Relaxed structures: BaSrHf2O6

In BaSrHf2O6, every Hf atom was replaced by Ti or Zr. Each began in the structure of BaSrHf2O6, and the atoms and the lattice relaxed within its symmetry.

BaSrTi2O6 (P4/mmm), held on the lattice of BaSrHf2O6, relaxed in r2SCAN (VASP):
{"group": "P4/mmm", "cell": {"a": 4.134, "c": 8.268}, "sites": [["Ba", "1d", 0.5, 0.5, 0.5], ["O", "1a", 0, 0, 0], ["O", "1b", 0, 0, 0.5], ["O", "4i", 0, 0.5, 0.2414], ["Sr", "1c", 0.5, 0.5, 0], ["Ti", "2g", 0, 0, 0.2434]]}

BaSrTi2O6 (P4/mmm), held on the lattice of BaSrHf2O6, relaxed in PBE (GPAW):
{"group": "P4/mmm", "cell": {"a": 4.185, "c": 8.369}, "sites": [["Ba", "1d", 0.5, 0.5, 0.5], ["O", "1a", 0, 0, 0], ["O", "1b", 0, 0, 0.5], ["O", "4i", 0, 0.5, 0.2406], ["Sr", "1c", 0.5, 0.5, 0], ["Ti", "2g", 0, 0, 0.2425]]}
